Computed properties of YSc5Al4 (P4/mmm)

The starting structure is a calculated one from the Alexandria database (agm006035247).

How was it computed?
Our DFT code relaxed the cell in r2SCAN, with our DFT code's soft PAW datasets, plane waves to 500 eV, Gaussian smearing of 0.1 eV. A copy was also relaxed with the hybrid HSE06 (our DFT code) and PBEsol (our DFT code).

Computing times, on virtual CPUs of a shared AMD EPYC server
Method | k-points | One run
r2SCAN (our DFT code) | 10×10×2 | 50 s on 1 CPU
r2SCAN (VASP) | 10×10×2 | not given
PBEsol (our DFT code) | 10×10×2 | 33 s on 1 CPU
r2SCAN+D3(BJ)-ATM (our DFT code) | 10×10×2 | 39 s on 1 CPU
HSE06 (our DFT code) | 10×10×2 | 50 s on 6 CPUs
One run is the wall time to compute the 10-atom cell from scratch, at fixed geometry with those k-points, plus any analysis of its bands, orbitals and charges, which differs between methods.

The resistivity is only the part that phonons cause in a perfect, ordered crystal, by the Boltzmann equation with harmonic phonons and no thermal expansion. In tests, half of 74 compounds measured 1.1 to 2 times r2SCAN's value, or 1.2 to 2.1 times PBEsol's, in part from their defects. A quarter measured more, carbides often several times as much, and a few about a third less than was computed. The mean over directions is the inverse of the mean conductivity, and is near a polycrystal's value. HSE06 tends to make a metal's bands too wide and its moments too large, so a GGA is often nearer to measurement.

What does the calculation predict?
Method | Formation energy (eV/atom) | Volume per atom (Å³) | Resistivity from phonons at 300 K (mean over directions), in μΩ cm | Bulk modulus (GPa)
r2SCAN | −0.388 | 21.17 | n/a | n/a
HSE06 | −0.396 | 21.18 | n/a | n/a
PBEsol | −0.368 | 20.49 | 94.3 | 70

It has no band gap in r2SCAN. It has none in HSE06 either.

What is known of its stability?
At 0 K, PBEsol finds no imaginary vibration in a supercell of 320 atoms.

Where are the atoms?
The crystal is tetragonal (P4/mmm). Its primitive cell in fractional coordinates:
a, b, c = 3.371, 3.371, 18.629 Å; α, β, γ = 90°, 90°, 90°
Al 0 0 0.227
Al 0 0 0.773
Al 0 0 0.4095
Al 0 0 0.5905
Sc 0.5 0.5 0.5
Sc 0.5 0.5 0.1352
Sc 0.5 0.5 0.8648
Sc 0.5 0.5 0.319
Sc 0.5 0.5 0.681
Y 0 0 0